Relaxed structures: CdP2

In CdP2, every Cd atom was replaced by Zn or Hg. Each began in the structure of CdP2, and the atoms and the lattice relaxed within its symmetry.

CdP2 (I4122), relaxed in SOGGA (VASP):
{"group": "I4_122", "cell": {"a": 7.622, "c": 4.407}, "sites": [["Cd", "4a", 0, 0, 0], ["P", "8f", 0.0732, 0.25, 0.625]]}

ZnP2 (I4122), relaxed in SOGGA (VASP):
{"group": "I4_122", "cell": {"a": 7.172, "c": 4.126}, "sites": [["P", "8f", 0.0589, 0.25, 0.625], ["Zn", "4a", 0, 0, 0]]}

HgP2 (I4122), unstable to distortion according to a learned potential, relaxed in PBEsol (Quantum ESPRESSO):
{"group": "I4_122", "cell": {"a": 7.644, "c": 4.487}, "sites": [["Hg", "4a", 0, 0, 0], ["P", "8f", 0.0747, 0.25, 0.625]]}

HgP2 (I4122), unstable to distortion according to a learned potential, relaxed in SOGGA (VASP):
{"group": "I4_122", "cell": {"a": 7.6, "c": 4.458}, "sites": [["Hg", "4a", 0, 0, 0], ["P", "8f", 0.0739, 0.25, 0.625]]}

ZnP2 (I4122), held on the lattice of CdP2, relaxed in r2SCAN (VASP):
{"group": "I4_122", "cell": {"a": 7.75, "c": 4.481}, "sites": [["P", "8f", 0.075, 0.25, 0.625], ["Zn", "4a", 0, 0, 0]]}

ZnP2 (I4122), held on the lattice of CdP2, relaxed in PBEsol (Quantum ESPRESSO):
{"group": "I4_122", "cell": {"a": 7.667, "c": 4.433}, "sites": [["P", "8f", 0.0716, 0.25, 0.625], ["Zn", "4a", 0, 0, 0]]}

ZnP2 (I4122), held on the lattice of CdP2, relaxed in SOGGA (VASP):
{"group": "I4_122", "cell": {"a": 7.622, "c": 4.407}, "sites": [["P", "8f", 0.0708, 0.25, 0.625], ["Zn", "4a", 0, 0, 0]]}
